KYHf2Se6 (Amm2)

KYHf2Se6 was modelled from KYHf2S6 (Cm; itself made from BaTiO3 by substitution) by replacing S by Se.

PBEsol: plane-wave DFT (VASP), gave the structure
PBE0@PBE: hybrid DFT (GPAW), at the PBEsol geometry
MACE-MPA-0: machine-learned potential, relaxed for itself

Computing times, on virtual CPUs of a shared server
Method | k-points | One run
PBEsol (VASP) | 7×7×4 | not given
PBE0@PBE (GPAW) | 4×4×2 | 4.6 min on 4 CPUs
MACE-MPA-0 | n/a | under 1 s on 1 CPU
One run is the wall time to compute the 10-atom cell from scratch, at fixed geometry with those k-points, plus any analysis of its bands, orbitals and charges, which differs between methods.

A machine-learned potential finds that this structure, once disturbed, distorts and gains at least 108 meV per atom.

The crystal is orthorhombic (Amm2). Its primitive cell in POSCAR format:
KYHf2Se6
1.0
3.751 -3.6056 0.0077
3.751 3.6056 0.0077
-0.021 0 10.2679
Se K Y Hf
6 1 1 2
Direct
0.0207 0.5527 0.2207
0.5527 0.0207 0.2207
0.4987 0.4987 0.4971
0.0207 0.5527 0.7735
0.5527 0.0207 0.7735
0.5118 0.5118 0.9971
0.9884 0.9884 0.4971
0.8797 0.8797 0.9971
0.5162 0.5162 0.2495
0.5162 0.5162 0.7447

Y has 5 Se at 2.76 to 2.93 Å.

Method | Band gap (eV) | Formation energy (eV/atom) | Volume per atom (Å³)
PBEsol | 0.20 | −1.252 | 27.77
PBE0@PBE | 1.70 | n/a | n/a
MACE-MPA-0 | n/a | −1.268 | 28.91

At 0 K, MACE-MPA-0 finds it unstable, with imaginary vibration at the zone centre (down to 52i cm⁻¹).